RbScRu2O6 (P4/mmm)

RbScRu2O6 was modelled from KBiRu2O6 (P4/mmm; itself made from SrRuO3 by substitution) by replacing K by Rb, then replacing Bi by Sc.

How was it computed?
PBE: plane-wave DFT (Quantum ESPRESSO), gave the structure
SevenNet-l3i5: machine-learned potential, relaxed for itself

Computing times, on virtual CPUs of a shared server
Method | k-points | One run
PBE (Quantum ESPRESSO) | 8×8×4 | 91 s on 4 CPUs
r2SCAN (VASP) | 8×8×4 | not given
SevenNet-l3i5 | n/a | under 1 s on 1 CPU
One run is the wall time to compute the 10-atom cell from scratch, at fixed geometry with those k-points, plus any analysis of its bands, orbitals and charges, which differs between methods.

A machine-learned potential finds that this structure, once disturbed, distorts and gains at least 131 meV per atom. The density of states is a broadened average over interpolated bands, and can be 20% or more from the value at the Fermi level itself.

What does the calculation predict?
Property | Method and value
Formation energy (eV/atom) | PBE gives −1.419, SevenNet-l3i5 gives −1.412
Volume per atom (Å³) | PBE gives 11.94, SevenNet-l3i5 gives 12.03
Density of states at E_F (states/eV per atom) | PBE gives 0.57

It has no band gap in PBE, and the states at the Fermi level are mainly Ru d and O p.

What is known of its stability?
At 0 K, SevenNet-l3i5 finds it unstable, with imaginary vibration at the zone centre (down to 255i cm⁻¹).

Where are the atoms?
The crystal is tetragonal (P4/mmm). Its primitive cell in JSON:
{"lattice_angstrom": [[3.9887, 0.0, 0.0], [0.0, 3.9887, 0.0], [0.0, 0.0, 7.5071]], "species": ["O", "O", "O", "O", "O", "O", "Rb", "Ru", "Ru", "Sc"], "fractional": [[0.0, 0.0, 0.0], [0.0, 0.5, 0.8019], [0.5, 0.0, 0.8019], [0.0, 0.0, 0.5], [0.0, 0.5, 0.1981], [0.5, 0.0, 0.1981], [0.5, 0.5, 0.5], [0.0, 0.0, 0.7511], [0.0, 0.0, 0.2489], [0.5, 0.5, 0.0]]}